Relaxed structures: CdSnO3

Biaxial strain was applied to CdSnO3 in the (001) plane. Positive strain is tensile. Indices refer to the conventional cell of the ordered crystal (C2/m). The atoms and the rest of the lattice relaxed, so that the only stress is the imposed one.

CdSnO3 (C2/m), -1.2% biaxial strain in the (001) plane, relaxed in PBEsol (VASP):
{"group": "C2/m", "cell": {"a": 13.774, "b": 3.25, "c": 6.408, "beta": 104.75}, "sites": [["Cd", "4i", 0.087, 0, 0.7855], ["O", "4i", 0.0161, 0.5, 0.269], ["O", "4i", 0.1761, 0, 0.1221], ["O", "4i", 0.1802, 0, 0.5498], ["Sn", "4i", 0.1624, 0.5, 0.3119]]}

CdSnO3 (C2/m), -2.4% biaxial strain in the (001) plane, relaxed in PBEsol (VASP):
{"group": "C2/m", "cell": {"a": 13.607, "b": 3.211, "c": 6.5, "beta": 104.13}, "sites": [["Cd", "4i", 0.0923, 0, 0.799], ["O", "4i", 0.0133, 0.5, 0.2622], ["O", "4i", 0.1787, 0, 0.5492], ["O", "4i", 0.1801, 0, 0.1293], ["Sn", "4i", 0.1614, 0.5, 0.3165]]}

CdSnO3 (C2/m), -3.6% biaxial strain in the (001) plane, relaxed in PBEsol (VASP):
{"group": "C2/m", "cell": {"a": 13.44, "b": 3.171, "c": 6.586, "beta": 103.5}, "sites": [["Cd", "4i", 0.0976, 0, 0.8111], ["O", "4i", 0.0107, 0.5, 0.2552], ["O", "4i", 0.177, 0, 0.5485], ["O", "4i", 0.1843, 0, 0.1358], ["Sn", "4i", 0.1604, 0.5, 0.3207]]}

CdSnO3 (C2/m), -3.6% biaxial strain in the (001) plane, other dimensions held, relaxed in PBEsol (VASP):
{"group": "C2/m", "cell": {"a": 13.439, "b": 3.171, "c": 6.298, "beta": 104.77}, "sites": [["Cd", "4i", 0.091, 0, 0.7881], ["O", "4i", 0.0149, 0.5, 0.2541], ["O", "4i", 0.1773, 0, 0.5424], ["O", "4i", 0.187, 0, 0.1198], ["Sn", "4i", 0.1635, 0.5, 0.3062]]}
